Relaxed structures: HfSe2

In HfSe2, one Hf atom in 9 was replaced by Zr, Nb or Lu. All runs used one cell of 27 atoms, in which the atoms and the lattice relaxed.

Zr substituting for Hf in HfSe2 (P-3m1), 1 in 9, relaxed in PBE+D3(BJ) (GPAW):
{"group": "R-3m", "cell": {"a": 11.161, "c": 18.237}, "sites": [["Hf", "6c", 0, 0, 0.3334], ["Hf", "18f", 0, 0.3334, 0], ["Se", "18h", 0.1098, 0.5549, 0.5794], ["Se", "18h", 0.1111, 0.2221, 0.2463], ["Se", "18h", 0.1111, 0.5555, 0.2463], ["Zr", "3a", 0, 0, 0]]}

Nb substituting for Hf in HfSe2 (P-3m1), 1 in 9, spin-polarized, relaxed in PBE+D3(BJ) (GPAW):
{"group": "R-3m", "cell": {"a": 11.043, "c": 18.231}, "sites": [["Hf", "6c", 0, 0, 0.3335], ["Hf", "18f", 0, 0.3318, 0], ["Nb", "3a", 0, 0, 0], ["Se", "18h", 0.1085, 0.217, 0.9122], ["Se", "18h", 0.1102, 0.5551, 0.2454], ["Se", "18h", 0.1108, 0.5554, 0.9122]]}

Lu substituting for Hf in HfSe2 (P-3m1), 1 in 9, relaxed in PBE+D3(BJ) (GPAW):
{"group": "R-3m", "cell": {"a": 11.214, "c": 18.095}, "sites": [["Hf", "6c", 0, 0, 0.3331], ["Hf", "18f", 0, 0.3329, 0], ["Lu", "3a", 0, 0, 0], ["Se", "18h", 0.1025, 0.5512, 0.5783], ["Se", "18h", 0.1108, 0.2217, 0.5791], ["Se", "18h", 0.1109, 0.2217, 0.2461]]}
